Relaxed structures: Fe3Pd4Ni

In Fe3Pd4Ni, one Fe atom in 12 (next to 4 Fe and 8 Pd) was replaced by Al, Co or Ru. All runs used one cell of 32 atoms, in which the atoms and the lattice relaxed.

Fe3Pd4Ni (C2/m), spin-polarized, relaxed in r2SCAN:
{"group": "C2/m", "cell": {"a": 5.41, "b": 5.411, "c": 7.857, "beta": 110.07}, "sites": [["Fe", "2a", 0, 0, 0], ["Fe", "4i", 0.2499, 0, 0.4997], ["Ni", "2b", 0, 0.5, 0], ["Pd", "8j", 0.1269, 0.25, 0.7537]]}

Al substituting for Fe (next to 4 Fe and 8 Pd) in Fe3Pd4Ni (C2/m), 1 in 12, spin-polarized, relaxed in r2SCAN:
32
Lattice="-7.6904 0.0017 -0.0027 -0.0017 7.6904 0.0027 1.9196 1.9196 -7.3228" pbc="T T T"
Ni -3.83 3.862 -7.315
Fe -1.916 5.776 -7.311
Fe 1.909 5.778 -7.313
Fe -1.914 9.601 -7.313
Pd -3.85 1.92 -5.556
Pd -5.772 3.842 -5.556
Pd -0.001 1.92 -5.546
Pd -1.925 3.841 -5.476
Pd -3.851 5.768 -5.476
Pd -0.002 5.766 -5.473
Pd -5.772 7.692 -5.546
Pd -1.926 7.691 -5.473
Fe -5.771 1.921 -3.668
Fe -1.923 1.922 -3.663
Fe -3.912 3.78 -3.667
Fe 0.064 3.78 -3.661
Fe -5.77 5.769 -3.663
Fe -3.913 7.756 -3.661
Fe 0.062 7.754 -3.653
Al -1.925 5.767 -3.646
Pd -3.849 1.924 -1.784
Pd 0.002 1.923 -1.779
Pd -5.768 3.843 -1.784
Pd -1.925 3.844 -1.838
Pd -3.848 5.767 -1.838
Pd -0.001 5.766 -1.839
Pd -5.769 7.694 -1.779
Pd -1.927 7.691 -1.839
Ni -1.94 1.938 -0.01
Ni -5.754 5.752 -0.01
Ni -1.937 5.755 -0.015
Fe -0.016 7.676 -0.008

Al substituting for Fe (next to 4 Fe and 8 Pd) in Fe3Pd4Ni (C2/m), 1 in 12, spin-polarized, relaxed in PBEsol:
32
Lattice="-7.5885 0.0013 0.0012 -0.0013 7.5885 -0.0012 1.898 1.898 -7.2925" pbc="T T T"
Ni -3.782 3.807 -7.285
Fe -1.892 5.698 -7.28
Fe 1.891 5.699 -7.286
Fe -1.891 9.481 -7.286
Pd -3.796 1.897 -5.502
Pd 0.003 1.897 -5.5
Pd -5.693 3.793 -5.502
Pd -1.896 3.79 -5.453
Pd -3.8 5.694 -5.453
Pd 0.005 5.693 -5.453
Pd -5.693 7.593 -5.5
Pd -1.896 7.595 -5.453
Fe -3.858 3.732 -3.656
Fe 0.063 3.731 -3.653
Fe -3.859 7.653 -3.653
Fe 0.063 7.653 -3.652
Fe -5.692 1.898 -3.64
Fe -1.896 1.897 -3.636
Fe -5.692 5.694 -3.636
Al -1.897 5.693 -3.637
Pd -3.797 1.899 -1.797
Pd 0.002 1.899 -1.792
Pd -5.691 3.793 -1.797
Pd -1.899 3.793 -1.838
Pd -3.796 5.691 -1.838
Pd 0.001 5.69 -1.836
Pd -5.691 7.592 -1.792
Pd -1.9 7.591 -1.836
Ni -1.908 1.908 -0.006
Ni -5.682 5.682 -0.006
Ni -1.907 5.683 -0.02
Fe -0.009 7.581 -0.007

Co substituting for Fe (next to 4 Fe and 8 Pd) in Fe3Pd4Ni (C2/m), 1 in 12, spin-polarized, relaxed in r2SCAN:
32
Lattice="-7.646 0.001 -0.0029 -0.001 7.646 0.0029 1.9085 1.9085 -7.3732" pbc="T T T"
Fe -5.737 1.91 -7.375
Fe -1.915 1.909 -7.372
Fe -5.738 5.732 -7.372
Ni -0.002 7.645 -7.365
Pd -1.914 3.826 -5.555
Pd -3.821 5.733 -5.555
Pd -0.008 5.732 -5.554
Pd -1.915 7.639 -5.554
Pd -3.825 1.91 -5.548
Pd -0.003 1.909 -5.547
Pd -5.737 3.822 -5.548
Pd -5.738 7.644 -5.547
Fe -5.736 1.911 -3.686
Fe -1.913 1.91 -3.688
Fe -3.804 3.843 -3.69
Fe -0.023 3.843 -3.689
Fe -5.737 5.734 -3.688
Co -1.913 5.734 -3.678
Fe -3.804 7.624 -3.689
Fe -0.024 7.623 -3.686
Pd -3.823 1.911 -1.825
Pd -0.001 1.911 -1.822
Pd -5.736 3.824 -1.825
Pd -1.912 3.827 -1.822
Pd -3.82 5.735 -1.822
Pd -0.005 5.734 -1.818
Pd -5.736 7.646 -1.822
Pd -1.913 7.641 -1.818
Ni -5.737 1.91 -0.003
Ni -1.91 1.91 -0.003
Fe -3.824 3.823 -0.008
Ni -5.737 5.737 -0.003

Co substituting for Fe (next to 4 Fe and 8 Pd) in Fe3Pd4Ni (C2/m), 1 in 12, spin-polarized, relaxed in PBEsol:
32
Lattice="-7.5449 0.0014 0.0017 -0.0014 7.5449 -0.0017 1.8875 1.8875 -7.3318" pbc="T T T"
Fe -1.885 1.889 -7.327
Fe -5.658 5.661 -7.327
Ni 0.003 7.55 -7.326
Pd -3.772 1.889 -5.501
Pd 0.001 1.888 -5.5
Pd -5.658 3.774 -5.501
Pd -1.886 3.776 -5.511
Pd -3.77 5.66 -5.511
Pd -0.002 5.659 -5.51
Pd -5.658 7.547 -5.5
Pd -1.887 7.544 -5.51
Fe -5.658 1.888 -3.654
Fe -1.886 1.887 -3.658
Fe -3.751 3.796 -3.675
Fe -0.022 3.795 -3.677
Fe -5.659 5.661 -3.658
Fe -3.751 7.525 -3.677
Fe -0.022 7.524 -3.679
Co -1.886 5.66 -3.648
Pd -3.773 1.887 -1.827
Pd 0 1.887 -1.828
Pd -5.659 3.773 -1.827
Pd -1.886 3.777 -1.823
Pd -3.77 5.66 -1.823
Pd -0.004 5.659 -1.825
Pd -5.66 7.547 -1.828
Pd -1.887 7.542 -1.825
Fe 0 0 0.001
Ni -5.662 1.884 -0.001
Ni -1.883 1.883 -0.005
Fe -3.774 3.773 -0.006
Ni -5.663 5.663 -0.005

Ru substituting for Fe (next to 4 Fe and 8 Pd) in Fe3Pd4Ni (C2/m), 1 in 12, spin-polarized, relaxed in r2SCAN:
32
Lattice="-7.6423 -0.0001 -0.0004 0.0001 7.6423 0.0004 1.9102 1.9102 -7.4308" pbc="T T T"
Fe -5.729 1.913 -7.427
Ni 0.012 3.81 -7.424
Ni -3.832 7.654 -7.424
Ni 0.01 7.653 -7.412
Pd -3.825 1.911 -5.583
Pd 0.003 1.911 -5.583
Pd -5.731 3.818 -5.583
Pd -1.912 3.809 -5.636
Pd -3.833 5.73 -5.636
Pd 0.012 5.731 -5.634
Pd -5.731 7.645 -5.583
Pd -1.911 7.654 -5.634
Fe -5.731 1.911 -3.712
Fe -1.912 1.912 -3.716
Fe -3.797 3.846 -3.716
Fe -0.026 3.846 -3.718
Fe -5.731 5.731 -3.716
Ru -1.911 5.731 -3.711
Fe -3.797 7.617 -3.718
Fe -0.025 7.617 -3.717
Pd -3.824 1.909 -1.84
Pd 0.002 1.909 -1.839
Pd -5.733 3.818 -1.84
Pd -1.91 3.808 -1.804
Pd -3.834 5.732 -1.804
Pd 0.013 5.733 -1.804
Pd -5.733 7.645 -1.839
Pd -1.909 7.655 -1.804
Fe -3.825 0.003 -0.008
Ni -5.743 1.899 -0.005
Fe -3.824 3.818 -0.014
Fe 0.003 3.818 -0.007

Ru substituting for Fe (next to 4 Fe and 8 Pd) in Fe3Pd4Ni (C2/m), 1 in 12, spin-polarized, relaxed in PBEsol:
32
Lattice="-7.5455 0.0005 0.0001 -0.0005 7.5455 -0.0001 1.8864 1.8864 -7.3874" pbc="T T T"
Fe -5.656 1.89 -7.383
Ni 0.009 3.763 -7.384
Ni -3.783 7.556 -7.384
Ni 0.011 7.557 -7.372
Pd -1.888 3.76 -5.582
Pd -3.786 5.658 -5.582
Pd 0.013 5.658 -5.58
Pd -1.888 7.559 -5.58
Pd -3.776 1.888 -5.541
Pd 0.004 1.887 -5.537
Pd -5.658 3.77 -5.541
Pd -5.659 7.55 -5.537
Fe -5.658 1.888 -3.683
Fe -1.887 1.887 -3.687
Fe -3.75 3.796 -3.703
Fe -0.024 3.796 -3.705
Fe -5.659 5.659 -3.687
Ru -1.888 5.658 -3.682
Fe -3.75 7.522 -3.705
Fe -0.023 7.523 -3.706
Pd -3.777 1.886 -1.843
Pd 0.003 1.886 -1.846
Pd -5.66 3.769 -1.843
Pd -1.886 3.762 -1.806
Pd -3.784 5.66 -1.806
Pd 0.011 5.659 -1.811
Pd -5.66 7.549 -1.846
Pd -1.887 7.557 -1.811
Fe -3.777 0.005 -0.004
Ni -5.668 1.878 -0.005
Fe -7.541 3.769 -0.004
Fe -3.778 3.768 -0.01
